Computed properties of VNb2TaS8 (Cmmm)

VNb2TaS8 was derived from VNb2TaO8 (Cmmm; itself made from NbO2 by substitution) by replacing O by S.

Method
PBE: plane-wave DFT (VASP), gave the structure
r2SCAN: meta-GGA DFT (VASP), at the PBE geometry

Computing times, on virtual CPUs of a shared server
Method | k-points | One run
PBE (VASP) | 6×6×5 | 2.2 min on 12 CPUs
r2SCAN (VASP) | 6×6×5 | 7.6 min on 8 CPUs
One run is the wall time to compute the 12-atom cell from scratch, at fixed geometry with those k-points, plus any analysis of its bands, orbitals and charges, which differs between methods.

The density of states is a broadened average over interpolated bands, and can be 20% or more from the value at the Fermi level itself. The formation energy's elemental references include the S8 molecule. The spins were started parallel, and another order may lie lower.

Structure
The crystal is orthorhombic (Cmmm). Its primitive cell in POSCAR format:
VNb2TaS8
1.0
4.2194 0 4.2118
4.2194 0 -4.2118
0 6.7336 0
S V Nb Ta
8 1 2 1
Direct
0.2992 0.7008 0.7549
0.788 0.788 0
0.7008 0.2992 0.7549
0.212 0.212 0
0.2992 0.7008 0.2451
0.7964 0.7964 0.5
0.7008 0.2992 0.2451
0.2036 0.2036 0.5
0.5 0.5 0
0 0 0.7636
0 0 0.2364
0.5 0.5 0.5

Properties
Property | PBE | r2SCAN
Formation energy (eV/atom) | −0.855 | n/a
Spin moment per atom (μB) | 0.15 | 0.24
Volume per atom (Å³) | 19.94 | n/a
Density of states within 0.4 eV of E_F (states/eV per atom) | 0.57 | 0.45

It has no band gap in PBE, and the states at the Fermi level are mainly V d, Nb d and S p.